Relaxed structures: Zr3GeO8

In Zr3GeO8, a fraction x of the Zr atoms was replaced by Hf. Every composition used one cell of 12 atoms with 3 of these sites, and the atoms and the lattice relaxed.

Zr3GeO8 (I-42m), relaxed in vdW-DF3-opt2 (Quantum ESPRESSO):
{"group": "I-42m", "cell": {"a": 5.02, "c": 10.487}, "sites": [["Ge", "2b", 0, 0, 0.5], ["O", "8i", 0.1965, 0.1965, 0.8407], ["O", "8i", 0.2143, 0.2143, 0.5897], ["Zr", "2a", 0, 0, 0], ["Zr", "4d", 0, 0.5, 0.25]]}

Zr3GeO8 (I-42m), relaxed in AM05 (VASP):
{"group": "I-42m", "cell": {"a": 5.002, "c": 10.444}, "sites": [["Ge", "2b", 0, 0, 0.5], ["O", "8i", 0.1968, 0.1968, 0.8409], ["O", "8i", 0.2143, 0.2143, 0.5898], ["Zr", "2a", 0, 0, 0], ["Zr", "4d", 0, 0.5, 0.25]]}

HfZr2GeO8 (I-42m), relaxed in r2SCAN (our DFT code):
{"group": "I-42m", "cell": {"a": 5.006, "c": 10.464}, "sites": [["Ge", "2b", 0, 0, 0.5], ["Hf", "2a", 0, 0, 0], ["O", "8i", 0.1953, 0.1953, 0.8407], ["O", "8i", 0.2143, 0.2143, 0.5882], ["Zr", "4d", 0, 0.5, 0.25]]}

HfZr2GeO8 (I-42m), relaxed in vdW-DF3-opt2 (Quantum ESPRESSO):
{"group": "I-42m", "cell": {"a": 5.01, "c": 10.45}, "sites": [["Ge", "2b", 0, 0, 0.5], ["Hf", "2a", 0, 0, 0], ["O", "8i", 0.1956, 0.1956, 0.8414], ["O", "8i", 0.2154, 0.2154, 0.5893], ["Zr", "4d", 0, 0.5, 0.25]]}

HfZr2GeO8 (I-42m), relaxed in AM05 (VASP):
{"group": "I-42m", "cell": {"a": 4.99, "c": 10.399}, "sites": [["Ge", "2b", 0, 0, 0.5], ["Hf", "2a", 0, 0, 0], ["O", "8i", 0.1957, 0.1957, 0.8417], ["O", "8i", 0.2157, 0.2157, 0.5892], ["Zr", "4d", 0, 0.5, 0.25]]}

HfZr2GeO8 (I-42m), relaxed in r2SCAN+D3(BJ) (our DFT code):
{"group": "I-42m", "cell": {"a": 4.995, "c": 10.429}, "sites": [["Ge", "2b", 0, 0, 0.5], ["Hf", "2a", 0, 0, 0], ["O", "8i", 0.1956, 0.1956, 0.8411], ["O", "8i", 0.2143, 0.2143, 0.5886], ["Zr", "4d", 0, 0.5, 0.25]]}

HfZr2GeO8 (I-42m), relaxed in HSE06 (our DFT code):
{"group": "I-42m", "cell": {"a": 4.995, "c": 10.444}, "sites": [["Ge", "2b", 0, 0, 0.5], ["Hf", "2a", 0, 0, 0], ["O", "8i", 0.1959, 0.1959, 0.8404], ["O", "8i", 0.2142, 0.2142, 0.5884], ["Zr", "4d", 0, 0.5, 0.25]]}

Hf2ZrGeO8 (I-4), relaxed in r2SCAN (our DFT code):
{"group": "I-4", "cell": {"a": 4.995, "c": 10.453}, "sites": [["Ge", "2b", 0, 0, 0.5], ["Hf", "2a", 0, 0, 0], ["Hf", "2c", 0, 0.5, 0.25], ["O", "8g", 0.1949, 0.803, 0.1596], ["O", "8g", 0.2138, 0.7847, 0.4116], ["Zr", "2d", 0, 0.5, 0.75]]}

Hf2ZrGeO8 (I-4), relaxed in PBEsol (our DFT code):
{"group": "I-4", "cell": {"a": 4.984, "c": 10.404}, "sites": [["Ge", "2b", 0, 0, 0.5], ["Hf", "2a", 0, 0, 0], ["Hf", "2c", 0, 0.5, 0.25], ["O", "8g", 0.1964, 0.8022, 0.1587], ["O", "8g", 0.2147, 0.7832, 0.4101], ["Zr", "2d", 0, 0.5, 0.75]]}

Hf2ZrGeO8 (I-4), relaxed in r2SCAN+D3(BJ) (our DFT code):
{"group": "I-4", "cell": {"a": 4.985, "c": 10.419}, "sites": [["Ge", "2b", 0, 0, 0.5], ["Hf", "2a", 0, 0, 0], ["Hf", "2c", 0, 0.5, 0.25], ["O", "8g", 0.1953, 0.8027, 0.1592], ["O", "8g", 0.2137, 0.7847, 0.4112], ["Zr", "2d", 0, 0.5, 0.75]]}

Hf3GeO8 (I-42m), relaxed in vdW-DF3-opt2 (Quantum ESPRESSO):
{"group": "I-42m", "cell": {"a": 4.984, "c": 10.431}, "sites": [["Ge", "2b", 0, 0, 0.5], ["Hf", "2a", 0, 0, 0], ["Hf", "4d", 0, 0.5, 0.25], ["O", "8i", 0.1972, 0.1972, 0.8404], ["O", "8i", 0.2161, 0.2161, 0.5895]]}

Hf3GeO8 (I-42m), relaxed in AM05 (VASP):
{"group": "I-42m", "cell": {"a": 4.96, "c": 10.355}, "sites": [["Ge", "2b", 0, 0, 0.5], ["Hf", "2a", 0, 0, 0], ["Hf", "4d", 0, 0.5, 0.25], ["O", "8i", 0.1976, 0.1976, 0.841], ["O", "8i", 0.2163, 0.2163, 0.5902]]}
